Relaxed structures: ScInS2

In ScInS2, every Sc atom was replaced by Al or As. Each began in the structure of ScInS2, and the atoms and the lattice relaxed within its symmetry.

ScInS2 (R3m), relaxed in LDA (GPAW):
{"group": "R3m", "cell": {"a": 3.617, "c": 21.938}, "sites": [["In", "3a", 0, 0, 0.8322], ["S", "3a", 0, 0, 0.3991], ["S", "3a", 0, 0, 0.6005], ["Sc", "3a", 0, 0, 0.9999]]}

ScInS2 (R3m), relaxed in LAK (VASP):
{"group": "R3m", "cell": {"a": 3.811, "c": 23.723}, "sites": [["In", "3a", 0, 0, 0.8195], ["S", "3a", 0, 0, 0.3996], ["S", "3a", 0, 0, 0.6123], ["Sc", "3a", 0, 0, 0.0003]]}

ScInS2 (R3m), relaxed in TPSSh (VASP):
{"group": "R3m", "cell": {"a": 3.708, "c": 22.622}, "sites": [["In", "3a", 0, 0, 0.1683], ["S", "3a", 0, 0, 0.3976], ["S", "3a", 0, 0, 0.6024], ["Sc", "3a", 0, 0, 0]]}

AlInS2 (R3m), unstable to distortion according to a learned potential, relaxed in PBEsol (VASP):
{"group": "R3m", "cell": {"a": 3.507, "c": 22.065}, "sites": [["Al", "3a", 0, 0, 0.9998], ["In", "3a", 0, 0, 0.8326], ["S", "3a", 0, 0, 0.393], ["S", "3a", 0, 0, 0.6062]]}

AlInS2 (R3m), unstable to distortion according to a learned potential, relaxed in r2SCAN (VASP):
{"group": "R3m", "cell": {"a": 3.531, "c": 22.385}, "sites": [["Al", "3a", 0, 0, 0.9998], ["In", "3a", 0, 0, 0.8323], ["S", "3a", 0, 0, 0.392], ["S", "3a", 0, 0, 0.6076]]}

AlInS2 (R3m), unstable to distortion according to a learned potential, relaxed in LDA (GPAW):
{"group": "R3m", "cell": {"a": 3.478, "c": 21.783}, "sites": [["Al", "3a", 0, 0, 0.0002], ["In", "3a", 0, 0, 0.1674], ["S", "3a", 0, 0, 0.3943], ["S", "3a", 0, 0, 0.6064]]}

AlInS2 (R3m), unstable to distortion according to a learned potential, relaxed in TPSSh (VASP):
{"group": "R3m", "cell": {"a": 3.519, "c": 22.379}, "sites": [["Al", "3a", 0, 0, 0.0002], ["In", "3a", 0, 0, 0.167], ["S", "3a", 0, 0, 0.393], ["S", "3a", 0, 0, 0.6081]]}

AsInS2 (R3m), unstable to distortion according to a learned potential, relaxed in PBEsol (VASP):
{"group": "R3m", "cell": {"a": 3.654, "c": 22.547}, "sites": [["As", "3a", 0, 0, 0.9999], ["In", "3a", 0, 0, 0.178], ["S", "3a", 0, 0, 0.3937], ["S", "3a", 0, 0, 0.5967]]}

AsInS2 (R3m), unstable to distortion according to a learned potential, relaxed in r2SCAN (VASP):
{"group": "R3m", "cell": {"a": 3.686, "c": 24.104}, "sites": [["As", "3a", 0, 0, 0.0015], ["In", "3a", 0, 0, 0.8133], ["S", "3a", 0, 0, 0.4034], ["S", "3a", 0, 0, 0.6136]]}

AsInS2 (R3m), unstable to distortion according to a learned potential, relaxed in LDA (GPAW) (doubtful: it relaxed to a cell whose proportions differ from the given one's by over 8%):
{"group": "R3m", "cell": {"a": 3.624, "c": 22.065}, "sites": [["As", "3a", 0, 0, 0.9999], ["In", "3a", 0, 0, 0.8235], ["S", "3a", 0, 0, 0.404], ["S", "3a", 0, 0, 0.6043]]}

AsInS2 (R3m), unstable to distortion according to a learned potential, relaxed in LAK (VASP):
{"group": "R3m", "cell": {"a": 3.77, "c": 24.785}, "sites": [["As", "3a", 0, 0, 0.9984], ["In", "3a", 0, 0, 0.1885], ["S", "3a", 0, 0, 0.384], ["S", "3a", 0, 0, 0.5973]]}

AsInS2 (R3m), unstable to distortion according to a learned potential, relaxed in TPSSh (VASP):
{"group": "R3m", "cell": {"a": 3.669, "c": 23.494}, "sites": [["As", "3a", 0, 0, 0.9995], ["In", "3a", 0, 0, 0.1819], ["S", "3a", 0, 0, 0.3899], ["S", "3a", 0, 0, 0.5969]]}

AlInS2 (R3m), held on the lattice of ScInS2, relaxed in HSE06 (VASP):
{"group": "R3m", "cell": {"a": 3.733, "c": 22.623}, "sites": [["Al", "3a", 0, 0, 0.9996], ["In", "3a", 0, 0, 0.8206], ["S", "3a", 0, 0, 0.3954], ["S", "3a", 0, 0, 0.616]]}

AlInS2 (R3m), held on the lattice of ScInS2, relaxed in PBEsol (VASP):
{"group": "R3m", "cell": {"a": 3.668, "c": 22.246}, "sites": [["Al", "3a", 0, 0, 0.9998], ["In", "3a", 0, 0, 0.8319], ["S", "3a", 0, 0, 0.3916], ["S", "3a", 0, 0, 0.6084]]}

AlInS2 (R3m), held on the lattice of ScInS2, relaxed in r2SCAN (VASP):
{"group": "R3m", "cell": {"a": 3.736, "c": 22.568}, "sites": [["Al", "3a", 0, 0, 0.9995], ["In", "3a", 0, 0, 0.8207], ["S", "3a", 0, 0, 0.3958], ["S", "3a", 0, 0, 0.6157]]}

AlInS2 (R3m), held on the lattice of ScInS2, relaxed in LDA (GPAW):
{"group": "R3m", "cell": {"a": 3.617, "c": 21.937}, "sites": [["Al", "3a", 0, 0, 0.0002], ["In", "3a", 0, 0, 0.1688], ["S", "3a", 0, 0, 0.3921], ["S", "3a", 0, 0, 0.6072]]}

AlInS2 (R3m), held on the lattice of ScInS2, relaxed in TPSSh (VASP):
{"group": "R3m", "cell": {"a": 3.707, "c": 22.623}, "sites": [["Al", "3a", 0, 0, 0.0004], ["In", "3a", 0, 0, 0.175], ["S", "3a", 0, 0, 0.3868], ["S", "3a", 0, 0, 0.6061]]}
